Crystal record: Mn6NiBi2 (P-62m)

Mn6NiBi2 was built from Ti6NiBi2 (P-62m) by replacing Ti by Mn.

Method
The geometry is from PBEsol (420 eV cutoff) under symmetry constraints. Values from the hybrid HSE06 and the machine-learned potential PET-OMat-S follow a separate relaxation.

Computing times, on virtual CPUs of a shared AMD EPYC server
Method | k-points | One run
PBEsol | 5×5×9 | 92 s on 1 CPU
r2SCAN | 5×5×9 | 1.7 min on 1 CPU
HSE06 | 5×5×9 | 90 s on 16 CPUs
PET-OMat-S | n/a | under 1 s on 1 CPU
One run is the wall time to compute the 9-atom cell from scratch, at fixed geometry with those k-points, plus any analysis of its bands, orbitals and charges, which differs between methods.

The formation energy's elemental references include antiferromagnetic fcc Mn. HSE06 tends to make a metal's bands too wide and its moments too large, so a GGA is often nearer to measurement. The density of states is a broadened average over interpolated bands, and can be 20% or more from the value at the Fermi level itself. Bulk Mn6NiBi2 was computed with parallel spins. At its relaxed geometry under PBEsol, the lower of two antiparallel starts ends about 90 meV per magnetic atom lower, so the moment, gap and stability given are not the ground state's.

Structure
The crystal is hexagonal (P-62m). Its primitive cell in POSCAR format:
Mn6NiBi2
1.0
6.9869 0 0
-3.4935 6.0509 0
0 0 3.4563
Mn Ni Bi
6 1 2
Direct
0.3582 0 0
0.6418 0.6418 0
0 0.3582 0
0.7681 0 0.5
0.2319 0.2319 0.5
0 0.7681 0.5
0 0 0
0.3333 0.6667 0.5
0.6667 0.3333 0.5

Properties
Formation energy (eV/atom): PBEsol gives 0.486, PET-OMat-S gives 0.352
Spin moment per atom (μB): PBEsol gives 2.26, HSE06 gives 3.08
Volume per atom (Å³): PBEsol gives 16.24, PET-OMat-S gives 18.16
Bulk modulus (GPa): PBEsol gives 67
Density of states at E_F (states/eV per atom): PBEsol gives 0.95, HSE06 gives 0.25

It has no band gap in PBEsol, and the states at the Fermi level are mainly Mn d. It has none in HSE06 either. r2SCAN in a DFT program disagrees on the formation energy, giving 0.069 eV/atom.

Stability
At 0 K, PBEsol finds no imaginary vibration at the zone centre, though r2SCAN in a DFT program finds it unstable in this magnetic order. In PBEsol it is unstable against its elements.